YZrAl (P4/nmm)

YZrAl was modelled from YHfAl (P4/nmm) by replacing Hf by Zr.

Method
The geometry is from r2SCAN (our DFT code, 500 eV cutoff) under symmetry constraints. Values from the hybrid HSE06 (our DFT code) follow a separate relaxation.

Computing times, on virtual CPUs of a shared AMD EPYC server
Method | k-points | One run
r2SCAN (our DFT code) | 10×10×5 | 51 s on 1 CPU
OFR2 (VASP) | 10×10×5 | not given
r2SCAN+SOC (our DFT code) | 10×10×5 | 1.7 min on 1 CPU
HSE06 (our DFT code) | 8×8×4 | 51 s on 4 CPUs
HSE12s+SOC (our DFT code) | 8×8×4 | 2.1 min on 12 CPUs
One run is the wall time to compute the 6-atom cell from scratch, at fixed geometry with those k-points, plus any analysis of its bands, orbitals and charges, which differs between methods.

The plasma energy is the unscreened one, from the bands' slopes on the Fermi surface, which was sampled on a fine grid of its own, and not on the k-mesh. It is not the plasmon's energy, which is shifted by transitions between bands. Among metals that have been measured, Drude fits to optical data mostly come within 10% of such values for simple and noble metals. They are up to about 40% lower for transition metals and their compounds, and lower still for strongly correlated ones. The mean over directions is a root mean square. The resistivity is only the part that phonons cause in a perfect, ordered crystal, by the Boltzmann equation with harmonic phonons and no thermal expansion. In tests, half of 74 compounds measured 1.1 to 2 times r2SCAN's value, or 1.2 to 2.1 times PBEsol's, in part from their defects. A quarter measured more, carbides often several times as much, and a few about a third less than was computed. With a mean free path under about 3 nm a real metal's resistivity begins to saturate. That is left out, and may be why PBEsol puts titanium's and vanadium's about 25% high. Vanadium's is 60% high in r2SCAN, which makes its coupling too strong. The mean over directions is the inverse of the mean conductivity, and is near a polycrystal's value. HSE06 tends to make a metal's bands too wide and its moments too large, so a GGA is often nearer to measurement.

Structure
The crystal is tetragonal (P4/nmm). Its primitive cell in fractional coordinates:
a, b, c = 4.316, 4.316, 8.045 Å; α, β, γ = 90°, 90°, 90°
Al 0.5 0 0.7464
Al 0 0.5 0.2536
Y 0.5 0 0.3449
Y 0 0.5 0.6551
Zr 0 0 0
Zr 0.5 0.5 0

Properties
Formation energy (eV/atom): r2SCAN gives −0.323, HSE06 gives −0.334
Volume per atom (Å³): r2SCAN gives 24.98, HSE06 gives 25.03
Resistivity from phonons at 300 K (mean over directions), in μΩ cm: r2SCAN gives 76.4
Drude plasma energy (mean over directions), in eV: r2SCAN gives 2.88

It has no band gap in r2SCAN, and the states at the Fermi level are mainly Zr d and Y d. It has none in HSE06 or HSE12s+SOC either.

Stability
At 0 K, r2SCAN finds no imaginary vibration in a supercell of 108 atoms, though the machine-learned potential MACE-MPA-0 finds almost no stiffness against one strain.